Crystal record: ScRh3Co3Ge4 (P-6m2)

The starting structure is that of ScRh6P4 (P-6), with the Rh on one of its sites replaced by Co, and P replaced by Ge.

Method
VASP relaxed the atoms and the lattice in PBE, with PBE PAW potentials (Sc_sv, Co, Ge_d, Rh_pv), a 520 eV cutoff, Gaussian smearing of 0.1 eV and 4×4×7 k-points along the computed cell's own vectors. The spins are collinear and spin–orbit coupling is left out, so no moment has an orbital part. An atom's moment is the part within a sphere round it, so the atoms' moments needn't add up to the cell's. In a test, a search of spin orders like the one below ended with antiparallel spins for three in four known antiferromagnets, and with parallel ones for seven in eight ferromagnets.

Computing times, on virtual CPUs of a shared Intel Xeon server
Method | k-points | Work | Runs | Total CPU time
PBE (VASP) | 4×4×7 | 1 cell of 11 atoms, relaxed | 7 | 5.3 h
A total includes any relaxation, mostly from another method's geometry, and further runs for band edges, spin states, other properties or references, whose cells and meshes can differ.

The PBE formation energy is against the pure elements, each relaxed by the same method, and has no fitted corrections. In a test on known compounds, such values lay typically 0.05 eV per atom from measured enthalpies, and over 0.18 in one case of ten. It doesn't show whether the crystal is stable against other compounds.

Structure
The crystal is hexagonal, P-6m2 (No. 187), with a = 7.112 Å, c = 3.594 Å. These and the sites are of the conventional cell, and the computed one has 11 atoms.

Element | Site | Position | Spin moment in PBE (μB)
Sc | 1a | 0, 0, 0 | 0.00
Co | 3j | 0.0751, 0.5375, 0 | 0.00
Ge | 1e | 2/3, 1/3, 0 | 0.00
Ge | 3k | 0.1986, 0.3971, 1/2 | 0.00
Rh | 3k | 0.3911, 0.1956, 1/2 | 0.00

Results
Net spin moment of the 11-atom cell: PBE gives 0.00 μB
Formation energy: PBE gives −0.483 eV/atom
Volume: PBE gives 14.31 Å³ per atom

In PBE the state given has no atom with a moment of 0.1 μB or more, and no gap or one of under 0.1 eV. Its spins started with sizes of 2.5 μB on Co. The crystal was first relaxed from a start with parallel spins, and two other patterns of signs were then tried at that geometry. The first state is the one given. The nearest other had antiparallel spins that cancel, and lay within 1 meV per atom of Co of it, above or below. So small a difference leaves the true order open. The relaxation kept the symmetry of the atoms and their starting spins. Any distortions of under 0.02 Å were then averaged out. The crystal started in the space group P-6 and ended in P-6m2.